Relaxed structures: Sc6InN7

The amount of O in Sc6InN7 was varied, by putting it in place of one N atom (site 2 of 4) in cells of 28 and 14 atoms. In each cell the atoms and the lattice relaxed.

Sc6InN7 (I4/mmm), relaxed in BEEF-vdW (VASP):
{"group": "I4/mmm", "cell": {"a": 3.215, "c": 31.984}, "sites": [["In", "2b", 0, 0, 0.5], ["N", "2a", 0, 0, 0], ["N", "4e", 0, 0, 0.1441], ["N", "4e", 0, 0, 0.2852], ["N", "4e", 0, 0, 0.4251], ["Sc", "4e", 0, 0, 0.0736], ["Sc", "4e", 0, 0, 0.2148], ["Sc", "4e", 0, 0, 0.3557]]}

Sc6InN7 (I4/mmm), relaxed in r2SCAN+D3(BJ)+SOC (our DFT code):
{"group": "I4/mmm", "cell": {"a": 3.183, "c": 31.616}, "sites": [["In", "2b", 0, 0, 0.5], ["N", "2a", 0, 0, 0], ["N", "4e", 0, 0, 0.1438], ["N", "4e", 0, 0, 0.2853], ["N", "4e", 0, 0, 0.4258], ["Sc", "4e", 0, 0, 0.073], ["Sc", "4e", 0, 0, 0.2146], ["Sc", "4e", 0, 0, 0.356]]}

O substituting for N (site 2 of 4) in Sc6InN7 (I4/mmm), 7.14% O, relaxed in r2SCAN (our DFT code):
28
Lattice="3.1888 3.1888 0 3.1887 -3.1887 0 -1.5944 -1.5944 -15.8772" pbc="T T T"
N 1.594 -1.594 -15.855
N 1.594 1.594 -15.832
Sc 1.594 1.594 -13.633
Sc 1.594 -1.594 -13.539
N 0 0 -13.485
N 3.189 0 -13.484
N 1.594 -1.594 -11.313
Sc 0 0 -11.292
Sc 3.189 0 -11.292
O 1.594 1.594 -11.305
Sc 1.594 -1.594 -9.053
N 0 0 -9.092
N 3.189 0 -9.092
Sc 1.594 1.594 -9
N 1.594 -1.594 -6.82
Sc 0 0 -6.81
Sc 3.189 0 -6.809
N 1.594 1.594 -6.834
Sc 1.594 -1.594 -4.586
N 0 0 -4.564
N 3.189 0 -4.568
Sc 1.594 1.594 -4.58
Sc 0 0 -2.357
N 1.594 -1.594 -2.344
Sc 3.189 0 -2.345
N 1.594 1.594 -2.347
In 1.594 -1.594 -0.025
In 1.594 1.594 -0.025

O substituting for N (site 2 of 4) in Sc6InN7 (I4/mmm), 7.14% O, relaxed in PBEsol (our DFT code):
28
Lattice="3.1682 3.1682 0 3.1681 -3.1681 0 -1.5841 -1.5841 -15.7921" pbc="T T T"
N 1.584 -1.584 -15.77
N 1.584 1.584 -15.746
Sc 1.584 1.584 -13.551
Sc 1.584 -1.584 -13.458
N 0 0 -13.401
N 3.168 0 -13.4
N 1.584 -1.584 -11.247
Sc 0 0 -11.225
Sc 3.168 0 -11.225
O 1.584 1.584 -11.238
Sc 1.584 -1.584 -9.002
N 0 0 -9.039
N 3.168 0 -9.039
Sc 1.584 1.584 -8.954
N 1.584 -1.584 -6.785
Sc 0 0 -6.776
Sc 3.168 0 -6.775
N 1.584 1.584 -6.799
Sc 1.584 -1.584 -4.567
Sc 1.584 1.584 -4.561
N 0 0 -4.545
N 3.168 0 -4.548
Sc 0 0 -2.352
N 1.584 -1.584 -2.345
Sc 3.168 0 -2.341
N 1.584 1.584 -2.348
In 1.584 -1.584 -0.026
In 1.584 1.584 -0.026

O substituting for N (site 2 of 4) in Sc6InN7 (I4/mmm), 7.14% O, relaxed in BEEF-vdW (VASP):
28
Lattice="3.2095 3.2095 0 3.2093 -3.2093 0 -1.6047 -1.6047 -16.0058" pbc="T T T"
N 1.605 -1.605 -15.983
N 1.605 1.605 -15.954
Sc 1.605 1.605 -13.741
Sc 1.605 -1.605 -13.632
N 0 0 -13.578
N 3.209 0 -13.578
N 1.605 -1.605 -11.395
Sc 0 0 -11.373
Sc 3.209 0 -11.373
O 1.605 1.605 -11.383
N 0 0 -9.157
N 3.209 0 -9.158
Sc 1.605 -1.605 -9.12
Sc 1.605 1.605 -9.064
N 1.605 -1.605 -6.876
Sc 0 0 -6.868
Sc 3.209 0 -6.866
N 1.605 1.605 -6.89
Sc 1.605 -1.605 -4.634
N 0 0 -4.609
N 3.209 0 -4.613
Sc 1.605 1.605 -4.627
N 1.605 -1.605 -2.382
Sc 0 0 -2.397
Sc 3.209 0 -2.383
N 1.605 1.605 -2.385
In 1.605 -1.605 -0.03
In 1.605 1.605 -0.029

O substituting for N (site 2 of 4) in Sc6InN7 (I4/mmm), 7.14% O, relaxed in r2SCAN+D3(BJ)+SOC (our DFT code):
28
Lattice="3.1764 3.1764 0 3.1763 -3.1763 0 -1.5882 -1.5882 -15.811" pbc="T T T"
N 1.588 -1.588 -15.789
N 1.588 1.588 -15.767
Sc 1.588 1.588 -13.575
Sc 1.588 -1.588 -13.485
N 0 0 -13.43
N 3.176 0 -13.43
N 1.588 -1.588 -11.266
O 1.588 1.588 -11.259
Sc 0 0 -11.245
Sc 3.176 0 -11.245
N 0 0 -9.054
N 3.176 0 -9.054
Sc 1.588 -1.588 -9.015
Sc 1.588 1.588 -8.965
N 1.588 -1.588 -6.791
Sc 0 0 -6.782
Sc 3.176 0 -6.781
N 1.588 1.588 -6.805
Sc 1.588 -1.588 -4.566
Sc 1.588 1.588 -4.56
N 0 0 -4.545
N 3.176 0 -4.548
N 1.588 -1.588 -2.333
Sc 0 0 -2.344
Sc 3.176 0 -2.333
N 1.588 1.588 -2.336
In 1.588 -1.588 -0.024
In 1.588 1.588 -0.024

O substituting for N (site 2 of 4) in Sc6InN7 (I4/mmm), 7.14% O, relaxed in HSE06 (our DFT code):
28
Lattice="3.1799 3.1799 0 3.1799 -3.1799 0 -1.59 -1.59 -15.8477" pbc="T T T"
N 1.59 -1.59 -15.822
N 1.59 1.59 -15.8
Sc 1.59 1.59 -13.615
Sc 1.59 -1.59 -13.521
N 0 0 -13.461
N 3.18 0 -13.461
N 1.59 -1.59 -11.294
Sc 0 0 -11.269
Sc 3.18 0 -11.269
O 1.59 1.59 -11.287
N 0 0 -9.079
N 3.18 0 -9.079
Sc 1.59 -1.59 -9.032
Sc 1.59 1.59 -8.979
N 1.59 -1.59 -6.807
Sc 0 0 -6.796
Sc 3.18 0 -6.795
N 1.59 1.59 -6.818
Sc 1.59 -1.59 -4.579
N 0 0 -4.552
N 3.18 0 -4.555
Sc 1.59 1.59 -4.575
Sc 0 0 -2.353
N 1.59 -1.59 -2.334
Sc 3.18 0 -2.342
N 1.59 1.59 -2.335
In 1.59 -1.59 -0.03
In 1.59 1.59 -0.029

O substituting for N (site 2 of 4) in Sc6InN7 (I4/mmm), 14.3% O, relaxed in r2SCAN (our DFT code):
14
Lattice="0 -3.186 0 -3.186 0 0 1.593 -1.593 -15.887" pbc="T T T"
N -1.593 -1.593 -15.815
Sc -1.593 -1.593 -13.624
N 0 -3.186 -13.455
Sc 0 -3.186 -11.282
O -1.593 -1.593 -11.314
N 0 -3.186 -9.121
Sc -1.593 -1.593 -8.995
Sc 0 -3.186 -6.808
N -1.593 -1.593 -6.836
N 0 -3.186 -4.567
Sc -1.593 -1.593 -4.605
Sc 0 -3.186 -2.39
N -1.593 -1.593 -2.337
In -1.593 -1.593 -0.059

O substituting for N (site 2 of 4) in Sc6InN7 (I4/mmm), 14.3% O, relaxed in PBEsol (our DFT code):
14
Lattice="0 -3.1657 0 -3.1657 0 0 1.5829 -1.5829 -15.7996" pbc="T T T"
N -1.583 -1.583 -15.726
Sc -1.583 -1.583 -13.541
N 0 -3.166 -13.371
Sc 0 -3.166 -11.214
O -1.583 -1.583 -11.246
N 0 -3.166 -9.065
Sc -1.583 -1.583 -8.947
Sc 0 -3.166 -6.773
N -1.583 -1.583 -6.799
Sc -1.583 -1.583 -4.584
N 0 -3.166 -4.548
Sc 0 -3.166 -2.384
N -1.583 -1.583 -2.337
In -1.583 -1.583 -0.061

O substituting for N (site 2 of 4) in Sc6InN7 (I4/mmm), 14.3% O, relaxed in BEEF-vdW (VASP):
14
Lattice="0 -3.2073 0 -3.2073 0 0 1.6036 -1.6036 -16.0361" pbc="T T T"
N -1.604 -1.604 -15.954
Sc -1.604 -1.604 -13.747
N 0 -3.207 -13.562
Sc 0 -3.207 -11.376
O -1.604 -1.604 -11.405
N 0 -3.207 -9.196
Sc -1.604 -1.604 -9.066
Sc 0 -3.207 -6.872
N -1.604 -1.604 -6.899
Sc -1.604 -1.604 -4.661
N 0 -3.207 -4.621
Sc 0 -3.207 -2.44
N -1.604 -1.604 -2.381
In -1.604 -1.604 -0.072

O substituting for N (site 2 of 4) in Sc6InN7 (I4/mmm), 14.3% O, relaxed in r2SCAN+D3(BJ)+SOC (our DFT code):
14
Lattice="0 -3.1735 0 -3.1735 0 0 1.5868 -1.5868 -15.8201" pbc="T T T"
N -1.587 -1.587 -15.75
Sc -1.587 -1.587 -13.566
N 0 -3.174 -13.401
O -1.587 -1.587 -11.267
Sc 0 -3.174 -11.234
N 0 -3.174 -9.083
Sc -1.587 -1.587 -8.959
Sc 0 -3.174 -6.781
N -1.587 -1.587 -6.807
Sc -1.587 -1.587 -4.585
N 0 -3.174 -4.547
Sc 0 -3.174 -2.377
N -1.587 -1.587 -2.326
In -1.587 -1.587 -0.057

O substituting for N (site 2 of 4) in Sc6InN7 (I4/mmm), 14.3% O, relaxed in HSE06 (our DFT code):
14
Lattice="0 -3.1777 0 -3.1777 0 0 1.5888 -1.5888 -15.8494" pbc="T T T"
N -1.589 -1.589 -15.779
Sc -1.589 -1.589 -13.594
N 0 -3.178 -13.426
Sc 0 -3.178 -11.257
O -1.589 -1.589 -11.288
N 0 -3.178 -9.102
Sc -1.589 -1.589 -8.975
Sc 0 -3.178 -6.791
N -1.589 -1.589 -6.821
N 0 -3.178 -4.556
Sc -1.589 -1.589 -4.593
Sc 0 -3.178 -2.38
N -1.589 -1.589 -2.328
In -1.589 -1.589 -0.058
